Relaxed structures: BaCu2Ga5

Films of BaCu2Ga5 with (010) faces were cut to different thicknesses. Each has the bulk's composition, and bare surfaces. Indices refer to the conventional cell of the ordered crystal (Immm). The in-plane lattice was held at the bulk's, and all atoms relaxed.

The (010) surface of BaCu2Ga5 (Immm), 7.1 Å film, relaxed in r2SCAN:
16
Lattice="10.0987 0 0 0 4.1622 0 0 0 19.2035" pbc="T T F"
Ga 1.369 2.081 6.631
Ga 8.73 2.081 6.631
Ba 5.049 2.081 7.347
Cu 2.331 0 7.83
Cu 7.767 0 7.83
Ga 0 0 8.081
Ga 1.412 2.081 9.371
Ga 8.687 2.081 9.371
Ga 3.638 0 9.832
Ga 6.461 0 9.832
Ga 5.049 2.081 11.122
Cu 2.718 2.081 11.373
Cu 7.381 2.081 11.373
Ba 0 0 11.856
Ga 3.681 0 12.572
Ga 6.418 0 12.572

The (010) surface of BaCu2Ga5 (Immm), 7.1 Å film, relaxed in PBEsol:
16
Lattice="9.9871 0 0 0 4.1288 0 0 0 19.2035" pbc="T T F"
Ga 1.356 2.064 6.63
Ga 8.631 2.064 6.63
Ba 4.994 2.064 7.379
Cu 2.329 0 7.787
Cu 7.658 0 7.787
Ga 0 0 8.144
Ga 1.416 2.064 9.378
Ga 8.571 2.064 9.378
Ga 3.578 0 9.826
Ga 6.409 0 9.826
Ga 4.994 2.064 11.059
Cu 2.665 2.064 11.416
Cu 7.322 2.064 11.416
Ba 0 0 11.825
Ga 3.638 0 12.574
Ga 6.349 0 12.574

The (010) surface of BaCu2Ga5 (Immm), 10.6 Å film, relaxed in r2SCAN:
24
Lattice="10.0987 0 0 0 4.1622 0 0 0 22.7421" pbc="T T F"
Ga 1.614 2.081 6.592
Ga 8.485 2.081 6.592
Ga 0 0 7.053
Ba 5.049 2.081 7.686
Cu 2.208 0 7.972
Cu 7.891 0 7.972
Ga 1.506 2.081 9.241
Ga 8.592 2.081 9.241
Ga 3.563 0 9.997
Ga 6.536 0 9.997
Ba 0 0 11.371
Cu 2.726 2.081 11.371
Ga 5.049 2.081 11.371
Cu 7.372 2.081 11.371
Ga 3.563 0 12.745
Ga 6.536 0 12.745
Ga 1.506 2.081 13.501
Ga 8.592 2.081 13.501
Cu 2.208 0 14.77
Cu 7.891 0 14.77
Ba 5.049 2.081 15.056
Ga 0 0 15.689
Ga 1.614 2.081 16.15
Ga 8.485 2.081 16.15

The (010) surface of BaCu2Ga5 (Immm), 10.6 Å film, relaxed in PBEsol:
24
Lattice="9.9871 0 0 0 4.1288 0 0 0 22.7421" pbc="T T F"
Ga 1.617 2.064 6.579
Ga 8.37 2.064 6.579
Ga 0 0 7.147
Ba 4.994 2.064 7.739
Cu 2.229 0 7.972
Cu 7.758 0 7.972
Ga 1.453 2.064 9.239
Ga 8.534 2.064 9.239
Ga 3.52 0 10.008
Ga 6.467 0 10.008
Ba 0 0 11.371
Cu 2.668 2.064 11.371
Ga 4.994 2.064 11.371
Cu 7.319 2.064 11.371
Ga 3.52 0 12.734
Ga 6.467 0 12.734
Ga 1.453 2.064 13.503
Ga 8.534 2.064 13.503
Cu 2.229 0 14.77
Cu 7.758 0 14.77
Ba 4.994 2.064 15.003
Ga 0 0 15.595
Ga 1.617 2.064 16.163
Ga 8.37 2.064 16.163

The (010) surface of BaCu2Ga5 (Immm), 14.2 Å film, relaxed in r2SCAN:
32
Lattice="10.0987 0 0 0 4.1622 0 0 0 26.2808" pbc="T T F"
Ga 1.605 2.081 6.582
Ga 8.494 2.081 6.582
Ga 0 0 7.082
Ba 5.049 2.081 7.654
Cu 2.213 0 7.961
Cu 7.886 0 7.961
Ga 1.488 2.081 9.241
Ga 8.611 2.081 9.241
Ga 3.511 0 9.994
Ga 6.588 0 9.994
Ga 5.049 2.081 11.245
Ba 0 0 11.44
Cu 2.705 2.081 11.404
Cu 7.394 2.081 11.404
Ga 3.515 0 12.685
Ga 6.584 0 12.685
Ga 1.534 2.081 13.596
Ga 8.564 2.081 13.596
Ba 5.049 2.081 14.841
Cu 2.344 0 14.877
Cu 7.755 0 14.877
Ga 0 0 15.036
Ga 1.538 2.081 16.287
Ga 8.56 2.081 16.287
Ga 3.561 0 17.04
Ga 6.537 0 17.04
Cu 2.836 2.081 18.32
Cu 7.262 2.081 18.32
Ba 0 0 18.627
Ga 5.049 2.081 19.199
Ga 3.445 0 19.699
Ga 6.654 0 19.699

The (010) surface of BaCu2Ga5 (Immm), 14.2 Å film, relaxed in PBEsol:
32
Lattice="9.9871 0 0 0 4.1288 0 0 0 26.2808" pbc="T T F"
Ga 1.599 2.064 6.569
Ga 8.388 2.064 6.569
Ga 0 0 7.201
Ba 4.994 2.064 7.714
Cu 2.243 0 7.957
Cu 7.744 0 7.957
Ga 1.447 2.064 9.241
Ga 8.54 2.064 9.241
Ga 3.487 0 10.01
Ga 6.5 0 10.01
Ga 4.994 2.064 11.279
Cu 2.652 2.064 11.398
Cu 7.335 2.064 11.398
Ba 0 0 11.451
Ga 3.48 0 12.698
Ga 6.507 0 12.698
Ga 1.513 2.064 13.583
Ga 8.474 2.064 13.583
Ba 4.994 2.064 14.83
Cu 2.341 0 14.883
Cu 7.646 0 14.883
Ga 0 0 15.001
Ga 1.506 2.064 16.271
Ga 8.481 2.064 16.271
Ga 3.546 0 17.039
Ga 6.441 0 17.039
Cu 2.751 2.064 18.324
Cu 7.236 2.064 18.324
Ba 0 0 18.567
Ga 4.994 2.064 19.08
Ga 3.395 0 19.712
Ga 6.592 0 19.712

The (010) surface of BaCu2Ga5 (Immm), 17.7 Å film, relaxed in r2SCAN:
40
Lattice="10.0987 0 0 0 4.1622 0 0 0 29.8194" pbc="T T F"
Ga 1.61 2.081 6.554
Ga 8.489 2.081 6.554
Ga 0 0 7.021
Ba 5.049 2.081 7.642
Cu 2.207 0 7.931
Cu 7.892 0 7.931
Ga 1.489 2.081 9.211
Ga 8.61 2.081 9.211
Ga 3.504 0 9.977
Ga 6.595 0 9.977
Ga 5.049 2.081 11.283
Ba 0 0 11.422
Cu 2.705 2.081 11.374
Cu 7.394 2.081 11.374
Ga 3.534 0 12.689
Ga 6.565 0 12.689
Ga 1.615 2.081 13.583
Ga 8.484 2.081 13.583
Ga 0 0 14.91
Cu 2.363 0 14.91
Cu 7.736 0 14.91
Ba 5.049 2.081 14.91
Ga 1.615 2.081 16.236
Ga 8.484 2.081 16.236
Ga 3.534 0 17.131
Ga 6.565 0 17.131
Ba 0 0 18.398
Cu 2.705 2.081 18.446
Cu 7.394 2.081 18.446
Ga 5.049 2.081 18.536
Ga 3.504 0 19.842
Ga 6.595 0 19.842
Ga 1.489 2.081 20.609
Ga 8.61 2.081 20.609
Cu 2.207 0 21.888
Cu 7.892 0 21.888
Ba 5.049 2.081 22.178
Ga 0 0 22.798
Ga 1.61 2.081 23.265
Ga 8.489 2.081 23.265

The (010) surface of BaCu2Ga5 (Immm), 17.7 Å film, relaxed in PBEsol:
40
Lattice="9.9871 0 0 0 4.1288 0 0 0 29.8194" pbc="T T F"
Ga 1.613 2.064 6.555
Ga 8.374 2.064 6.555
Ga 0 0 7.122
Ba 4.994 2.064 7.724
Cu 2.226 0 7.945
Cu 7.761 0 7.945
Ga 1.439 2.064 9.224
Ga 8.548 2.064 9.224
Ga 3.473 0 10.006
Ga 6.514 0 10.006
Ga 4.994 2.064 11.326
Ba 0 0 11.447
Cu 2.65 2.064 11.38
Cu 7.337 2.064 11.38
Ga 3.493 0 12.71
Ga 6.494 0 12.71
Ga 1.57 2.064 13.578
Ga 8.417 2.064 13.578
Ga 0 0 14.91
Cu 2.352 0 14.91
Cu 7.635 0 14.91
Ba 4.994 2.064 14.91
Ga 1.57 2.064 16.241
Ga 8.417 2.064 16.241
Ga 3.493 0 17.109
Ga 6.494 0 17.109
Ba 0 0 18.373
Cu 2.65 2.064 18.44
Cu 7.337 2.064 18.44
Ga 4.994 2.064 18.494
Ga 3.473 0 19.814
Ga 6.514 0 19.814
Ga 1.439 2.064 20.596
Ga 8.548 2.064 20.596
Cu 2.226 0 21.874
Cu 7.761 0 21.874
Ba 4.994 2.064 22.096
Ga 0 0 22.698
Ga 1.613 2.064 23.264
Ga 8.374 2.064 23.264
